Na2InI3 (Immm)

Na2InI3 was modelled from Na2GaI3 (Immm) by replacing Ga by In.

r2SCAN: meta-GGA DFT (our DFT code), gave the structure
HSE06: hybrid DFT (VASP), at the r2SCAN geometry
PBEsol: plane-wave DFT (our DFT code), relaxed for itself
PET-MAD-S 1.6: machine-learned potential, relaxed for itself

Computing times, on virtual CPUs of a shared AMD EPYC server
Method | k-points | One run
r2SCAN (our DFT code) | 6×6×6 | 49 s on 1 CPU
PBEsol (our DFT code) | 6×6×6 | 34 s on 1 CPU
SCAN (GPAW) | 6×6×6 | not given
TASK (GPAW) | 6×6×6 | not given
PBEsol0 (VASP) | 3×3×3 | not given
HSE06 (VASP) | 3×3×3 | not given
PET-MAD-S 1.6 | n/a | under 1 s on 1 CPU
One run is the wall time to compute the 6-atom cell from scratch, at fixed geometry with those k-points, plus any analysis of its bands, orbitals and charges, which differs between methods.

Spin-orbit coupling is left out of the properties listed below, though the crystal holds I. The formation energy's elemental references include the I2 molecule.

The crystal is orthorhombic (Immm). Its primitive cell in POSCAR format:
Na2InI3
1.0
-4.6457 0 0
0 6.7342 0
2.3229 -3.3671 -7.1177
Na In I
2 1 3
Direct
0.6649 0.6649 0.3297
0.3351 0.3351 0.6703
0 0 0
0 0.5 0
0.3195 0.8195 0.6391
0.6805 0.1805 0.3609

Na has 6 I at 3.20 to 3.37 Å; In has 6 I at 3.37 to 3.46 Å.

At 0 K, r2SCAN finds no imaginary vibration at the zone centre.

Band gap (eV): r2SCAN gives 2.61, HSE06 gives 2.92, PBEsol gives 2.12
Formation energy (eV/atom): r2SCAN gives −1.259, PBEsol gives −1.116, PET-MAD-S 1.6 gives −1.255
Volume per atom (Å³): r2SCAN gives 37.11, PBEsol gives 35.54, PET-MAD-S 1.6 gives 36.09
Mean static permittivity: r2SCAN gives 13.2, PBEsol gives 12.5
Bulk modulus (GPa): PBEsol gives 17, PET-MAD-S 1.6 gives 17
Harmonic-mean hole mass (m_e): r2SCAN gives 0.53, PBEsol gives 0.47
Mean electronic permittivity: r2SCAN gives 4.30, PBEsol gives 4.91
Shear modulus (GPa): PBEsol gives 8, PET-MAD-S 1.6 gives 7

In r2SCAN the gap is indirect; the valence edge is mainly I p and In s; the conduction edge is mainly In p.